Relaxed structures: LaNiSi

Films of LaNiSi with (110) faces were cut to different thicknesses. Each has the bulk's composition, and bare surfaces. Indices refer to the conventional cell of the ordered crystal (I41md). The in-plane lattice was held at the bulk's, and all atoms relaxed.

The (110) surface of LaNiSi (I41md), 4.4 Å film, relaxed in LDA:
9
Lattice="5.8171 0 0 -2.9086 6.8155 0 0 0 15.9084" pbc="T T F"
La -1.407 3.325 6.389
Si 1.456 2.333 6.667
Ni 1.663 4.481 7.288
La 0 0.111 7.954
Ni 2.909 1.206 7.954
Si 0 5.82 7.954
Ni -1.663 4.481 8.62
Si 4.361 2.333 9.242
La 1.407 3.325 9.519

The (110) surface of LaNiSi (I41md), 5.8 Å film, relaxed in LDA:
12
Lattice="5.8171 0 0 -2.9086 6.8155 0 0 0 17.3626" pbc="T T F"
La -1.346 3.401 6.576
Si 1.552 2.285 6.675
Ni 1.353 4.465 6.854
La 5.737 -0.001 7.843
Ni 2.945 1.203 8.021
Si -0.06 5.788 7.972
Ni -1.418 4.61 9.342
Si 4.302 2.38 9.391
La 1.374 3.407 9.52
Ni -0.101 1.057 10.509
Si 3.006 5.692 10.688
La 0.108 6.809 10.787

The (110) surface of LaNiSi (I41md), 7.3 Å film, relaxed in LDA:
15
Lattice="5.8171 0 0 -2.9086 6.8155 0 0 0 18.8167" pbc="T T F"
Si 1.582 2.282 6.616
La -1.316 3.388 6.63
Ni 1.26 4.466 6.766
Ni 3.004 1.191 7.919
La 2.823 6.811 7.865
Si -0.078 5.791 8.033
Si 4.363 2.3 9.408
La 1.454 3.4 9.408
Ni -1.454 4.628 9.408
Si 2.987 5.791 10.784
Ni -0.095 1.191 10.898
La 0.086 6.811 10.952
Ni 1.649 4.466 12.051
Si 1.326 2.282 12.2
La 4.225 3.388 12.186
